Relaxed structures: Pt4Tl2Bi3I3

In a sheet of Pt4Tl2Bi3I3, every I atom was replaced by Cl or Br. Each began in the structure of Pt4Tl2Bi3I3, and the atoms and the in-plane lattice relaxed within its symmetry.

A sheet of Pt4Tl2Bi3I3, relaxed in r2SCAN (VASP) (doubtful):
12
Lattice="8.2133 0.0083 0 -3.8347 6.9405 0 0 0 16.4731" pbc="T T F"
Tl 0.099 4.584 6.526
I 2.147 1.187 6.567
Bi 6.142 1.133 6.823
Bi 4.228 4.597 6.823
Pt 0.002 0.001 8.19
Pt 4.099 0.013 8.194
Pt 2.193 3.463 8.194
Pt 6.262 3.46 8.239
Bi 2.315 5.809 9.529
I 0.15 2.39 9.754
I -1.732 5.795 9.754
Tl 4.202 2.322 9.961

A sheet of Pt4Tl2Bi3I3, relaxed in PBE (Quantum ESPRESSO):
12
Lattice="8.3056 0.0087 0 -3.8775 7.0181 0 0 0 16.4731" pbc="T T F"
Tl 0.097 4.634 6.509
I 2.177 1.203 6.59
Bi 6.213 1.144 6.833
Bi 4.276 4.651 6.833
Pt 0.01 0.006 8.196
Pt 4.144 0.009 8.193
Pt 2.214 3.504 8.193
Pt 6.329 3.497 8.246
Bi 2.343 5.875 9.525
I 0.15 2.419 9.728
I -1.75 5.858 9.728
Tl 4.243 2.344 9.979

A sheet of Pt4Tl2Bi3Cl3, relaxed in r2SCAN (VASP):
12
Lattice="7.9009 0.079 0 -3.6287 6.5677 0 0 0 16.3645" pbc="T T F"
Tl 0.193 4.393 6.333
Cl 1.969 1.088 6.736
Bi 5.876 1.135 6.748
Bi 4.089 4.37 6.748
Pt 0.004 0.002 8.151
Pt 3.848 0.087 8.165
Pt 2.122 3.211 8.165
Pt -1.744 3.323 8.156
Cl 0.194 2.283 9.538
Cl -1.592 5.517 9.538
Bi 2.242 5.525 9.517
Tl 4.16 2.298 10.02

A sheet of Pt4Tl2Bi3Cl3, relaxed in PBE (Quantum ESPRESSO):
12
Lattice="8.0093 0.0858 0 -3.6736 6.6491 0 0 0 16.3645" pbc="T T F"
Tl 0.2 4.45 6.324
Cl 2.005 1.108 6.765
Bi 5.955 1.151 6.758
Bi 4.144 4.429 6.758
Pt 0.006 0.003 8.152
Pt 3.903 0.09 8.169
Pt 2.154 3.256 8.169
Pt -1.772 3.36 8.157
Cl 0.196 2.317 9.506
Cl -1.608 5.582 9.506
Bi 2.281 5.6 9.513
Tl 4.215 2.329 10.039

A sheet of Pt4Tl2Bi3Br3, relaxed in r2SCAN (VASP):
12
Lattice="8.0381 0.0732 0 -3.6977 6.6927 0 0 0 16.4451" pbc="T T F"
Tl 0.164 4.459 6.435
Br 2.04 1.127 6.652
Bi 5.989 1.147 6.783
Bi 4.159 4.459 6.783
Pt 3.965 0.076 8.193
Pt 2.175 3.316 8.193
Pt -1.828 3.358 8.195
Pt 4.335 6.763 8.171
Bi 2.298 5.637 9.54
Br 0.187 2.322 9.662
Br -1.633 5.615 9.662
Tl 4.192 2.316 10.022

A sheet of Pt4Tl2Bi3Br3, relaxed in PBE (Quantum ESPRESSO):
12
Lattice="8.144 0.0763 0 -3.7447 6.7777 0 0 0 16.4451" pbc="T T F"
Tl 0.166 4.515 6.426
Br 2.075 1.147 6.676
Bi 6.069 1.161 6.794
Bi 4.213 4.52 6.794
Pt 4.02 0.075 8.194
Pt -1.858 3.397 8.198
Pt 2.203 3.363 8.194
Pt 4.397 6.853 8.175
Bi 2.332 5.712 9.536
Br 0.187 2.354 9.633
Br -1.652 5.683 9.633
Tl 4.243 2.344 10.037

A sheet of Pt4Tl2Bi3Br3, held on the lattice of Pt4Tl2Bi3I3, relaxed in r2SCAN (VASP):
12
Lattice="8.2125 0.0077 0 -3.8348 6.9408 0 0 0 16.4731" pbc="T T F"
Tl 0.121 4.596 6.531
Br 2.137 1.181 6.776
Bi 6.131 1.134 6.858
Bi 4.223 4.587 6.858
Pt 4.086 0.016 8.209
Pt 2.188 3.451 8.209
Pt 6.277 3.468 8.227
Pt 4.366 6.942 8.203
Bi 2.297 5.799 9.53
Br 0.15 2.41 9.592
Br -1.714 5.785 9.592
Tl 4.215 2.329 9.967

A sheet of Pt4Tl2Bi3Br3, held on the lattice of Pt4Tl2Bi3I3, relaxed in PBE (Quantum ESPRESSO):
12
Lattice="8.3054 0.0093 0 -3.8769 7.0169 0 0 0 16.4731" pbc="T T F"
Tl 0.122 4.647 6.513
Br 2.171 1.2 6.793
Bi 6.202 1.146 6.869
Bi 4.271 4.641 6.869
Pt 4.132 0.015 8.208
Pt 2.212 3.49 8.208
Pt 6.346 3.506 8.231
Pt 4.422 7.022 8.209
Bi 2.323 5.863 9.527
Br 0.15 2.436 9.568
Br -1.734 5.848 9.568
Tl 4.258 2.353 9.989
